Cubic ZnTiCl6 from first principles

ZnTiCl6 was derived from ZnTiF6 (Fm-3m) by replacing F by Cl.

PBEsol: plane-wave DFT (GPAW), gave the structure
HSE06: hybrid DFT (Quantum ESPRESSO), at the PBEsol geometry
PBEsol+U: plane-wave DFT (VASP; U = 7.5 eV on Zn d), relaxed for itself

Computing times, on virtual CPUs of a shared AMD EPYC server
Method | k-points | One run
PBEsol (GPAW) | 5×5×5 | 2.5 min on 2 CPUs
PBEsol+U (VASP) | 5×5×5 | not given
r2SCAN (GPAW) | 5×5×5 | 5.2 min on 6 CPUs
TASK (VASP) | 5×5×5 | not given
HSE06 (Quantum ESPRESSO) | 3×3×3 | not given
HSE06+BSE (VASP) | 5×5×5 | not given
One run is the wall time to compute the 8-atom cell from scratch, at fixed geometry with those k-points, plus any analysis of its bands, orbitals and charges, which differs between methods. The time of a method with +BSE in its name includes its semilocal bands and screening, but not the run whose gap it borrows.

A machine-learned potential finds that this structure, once disturbed, distorts and gains at least 175 meV per atom.

The crystal is cubic (Fm-3m). Its primitive cell in POSCAR format:
ZnTiCl6
1.0
0 4.748 4.748
4.748 0 4.748
4.748 4.748 0
Cl Ti Zn
6 1 1
Direct
0.7453 0.2547 0.2547
0.2547 0.7453 0.7453
0.2547 0.7453 0.2547
0.7453 0.2547 0.7453
0.2547 0.2547 0.7453
0.7453 0.7453 0.2547
0.5 0.5 0.5
0 0 0

Ti has 6 Cl at 2.33 Å; Zn has 6 Cl at 2.42 Å.

Band gap (eV): PBEsol gives 1.64, HSE06 gives 2.86, PBEsol+U gives 1.54
Formation energy (eV/atom): PBEsol gives −1.281
Volume per atom (Å³): PBEsol gives 26.76, PBEsol+U gives 26.08
Bulk modulus (GPa): PBEsol gives 47
Shear modulus (GPa): PBEsol gives 20
Debye temperature from elasticity (K): PBEsol gives 310

In PBEsol the gap is direct; the valence edge is mainly Cl p; the conduction edge is mainly Ti d. Local-orbital vdW-DF in the program SIESTA disagrees on the volume per atom, giving 29.80 Å³. The hybrid M05 in the program VASP has no result, as it failed a test of convergence. Excitons were added by the Bethe-Salpeter equation (HSE06+BSE, in VASP), on r2SCAN bands moved rigidly to the gap of HSE06. In tests, such excitons' binding energies lay 10 to 90% above those of published calculations. The ions are held still. In a polar crystal their screening weakens the real binding, at times severalfold if it is well under 1 eV. In HSE06+BSE, the lowest direct exciton's binding energy is 1.12 eV. The binding energy counts from the smallest direct gap, and that exciton is dark or weak.

At 0 K, PBEsol finds it unstable, with imaginary vibration at the zone centre (down to 67i cm⁻¹).